Relaxed structures: Al4C3

One point defect at a time was put into Al4C3: C vacancy (5-fold site); Al vacancy (1-fold site). The perfect cell has 28 atoms. Its lattice was held, and the atoms relaxed.

A neutral C vacancy (5-fold site) in Al4C3 (R-3m), 28-atom cell, relaxed in PBE (GPAW):
{"group": "R3m", "cell": {"a": 6.716, "c": 25.152}, "sites": [["Al", "3a", 0, 0, 0.2077], ["Al", "3a", 0, 0, 0.3712], ["Al", "3a", 0, 0, 0.6203], ["Al", "3a", 0, 0, 0.7875], ["Al", "9b", 0.0024, 0.5012, 0.7947], ["Al", "9b", 0.0079, 0.5039, 0.3699], ["Al", "9b", 0.1674, 0.3347, 0.9641], ["Al", "9b", 0.173, 0.3461, 0.5391], ["C", "3a", 0, 0, 0.2845], ["C", "3a", 0, 0, 0.5018], ["C", "9b", 0.167, 0.334, 0.0508], ["C", "9b", 0.1676, 0.3352, 0.6173], ["C", "9b", 0.1683, 0.3365, 0.8342]]}
